Crystal record: Sc3CoRuNi (I4/mmm)

Sc3CoRuNi was built from Sc3Ru2Ni (P4/mmm) by replacing 50% of the Ru by Co in an ordered pattern.

Structure relaxed by r2SCAN in our DFT code. Relaxed separately: the hybrid HSE06 (our DFT code), PBEsol (our DFT code) and the machine-learned potential SevenNet-l3i5.

Computing times, on virtual CPUs of a shared AMD EPYC server
Method | k-points | One run
r2SCAN (our DFT code) | 7×7×7 | 90 s on 1 CPU
r2SCAN (VASP) | 7×7×7 | not given
PBEsol (our DFT code) | 7×7×7 | 53 s on 1 CPU
r2SCAN (our DFT code, second run) | 7×7×7 | 53 s on 1 CPU
mBEEF (VASP) | 7×7×7 | not given
HSE06 (our DFT code) | 7×7×7 | 63 s on 12 CPUs
SevenNet-l3i5 | n/a | under 1 s on 1 CPU
One run is the wall time to compute the 12-atom cell from scratch, at fixed geometry with those k-points, plus any analysis of its bands, orbitals and charges, which differs between methods.

The properties listed below are for a state with no moment on Co or Ni. HSE06 tends to make a metal's bands too wide and its moments too large, so a GGA is often nearer to measurement. The density of states is a broadened average over interpolated bands, and can be 20% or more from the value at the Fermi level itself. A review of the runs doubts the volume per atom and density of states from r2SCAN (our DFT code), r2SCAN (our DFT code, second run), mBEEF (VASP) and HSE06 (our DFT code), as a missing or small moment may come from starting with too little spin, or none.

The crystal is tetragonal (I4/mmm). Its primitive cell in fractional coordinates:
a, b, c = 4.472, 4.472, 9.887 Å; α, β, γ = 103.07°, 103.07°, 90°
Sc 0 0 0
Sc 0.5 0.5 0
Sc 0.1659 0.1659 0.3319
Sc 0.6659 0.6659 0.3319
Sc 0.3341 0.3341 0.6681
Sc 0.8341 0.8341 0.6681
Ni 0.25 0.75 0.5
Ni 0.75 0.25 0.5
Co 0.0855 0.5855 0.1711
Co 0.4145 0.9145 0.8289
Ru 0.5852 0.0852 0.1703
Ru 0.9148 0.4148 0.8297

At 0 K, r2SCAN finds no imaginary vibration at the zone centre. Its r2SCAN energy of mixing from Sc3Ru2Ni and Sc3Co2Ni in the P4/mmm structure is +18 meV/atom.

Property | r2SCAN | HSE06 | PBEsol | SevenNet-l3i5
Formation energy (eV/atom) | −0.484 | −0.529 | −0.490 | −0.536
Volume per atom (Å³) | 15.61 | 15.63 | 15.22 | 15.98
Bulk modulus (GPa) | n/a | 133 | 136 | 122
Density of states within 0.4 eV of E_F (states/eV per atom) | 0.41 | 0.28 | 0.46 | n/a
Shear modulus (GPa) | n/a | 77 | 64 | 36
Debye temperature from elasticity (K) | n/a | 463 | 423 | 324

It has no band gap in r2SCAN. It has none in HSE06 either.